YInGaP3 (C2/m)

This crystal was derived from YScAlN3 (C2/m; itself made from ScN by substitution) by replacing Sc by In, then replacing Al by Ga, then replacing N by P.

PBEsol: plane-wave DFT (VASP), gave the structure
PET-OMat-S: machine-learned potential, relaxed for itself
LAK: meta-GGA DFT (VASP), at the PBEsol geometry

Computing times, on virtual CPUs of a shared server
Method | k-points | Work | Runs | Total CPU time
PBEsol (VASP) | 8×4×8 | 4 cells of 12 atoms, relaxed | 37 | 7.9 h
LAK (VASP) | 8×4×8 | 4 cells of 12 atoms, fixed geometry | 30 | 4.8 h
PET-OMat-S | n/a | 4 cells of 12 atoms, relaxed, some with phonons and elastic constants | 152 | 0.6 min
This crystal was computed as one of a series. A total includes any relaxation, mostly from another method's geometry, and further runs for band edges, spin states, other properties or references, whose cells and meshes can differ.

A machine-learned potential finds that this structure, once disturbed, distorts and gains at least 60 meV per atom. The density of states is a broadened average over interpolated bands, and can be 20% or more from the value at the Fermi level itself. The formation energy's elemental references include orthorhombic P.

The crystal is monoclinic (C2/m). Its primitive cell in extended XYZ format, in Å:
12
Lattice="0 3.8911 0 -1.7747 0 7.3788 8.3306 -1.9456 -0.0216" pbc="T T T"
P 0 0 0
P 2.066 1.946 2.615
P 5.436 0 1.167
P 4.49 0 4.742
P -0.887 0 3.689
P 1.12 1.946 6.191
Ga 7.89 0 1.801
Ga -1.334 1.946 5.556
In 1.699 0 4.409
In 4.857 1.946 2.948
Y 3.905 1.946 6.589
Y 2.651 0 0.768

At 0 K, PET-OMat-S finds it unstable, with imaginary vibration at the zone centre (down to 163i cm⁻¹).

Formation energy (eV/atom): PBEsol gives −0.424, PET-OMat-S gives −0.406
Volume per atom (Å³): PBEsol gives 19.92, PET-OMat-S gives 20.75
Bulk modulus (GPa): PET-OMat-S gives 74
Density of states within 0.4 eV of E_F (states/eV per atom): PBEsol gives 0.34, LAK gives 0.22

It has no band gap in PBEsol.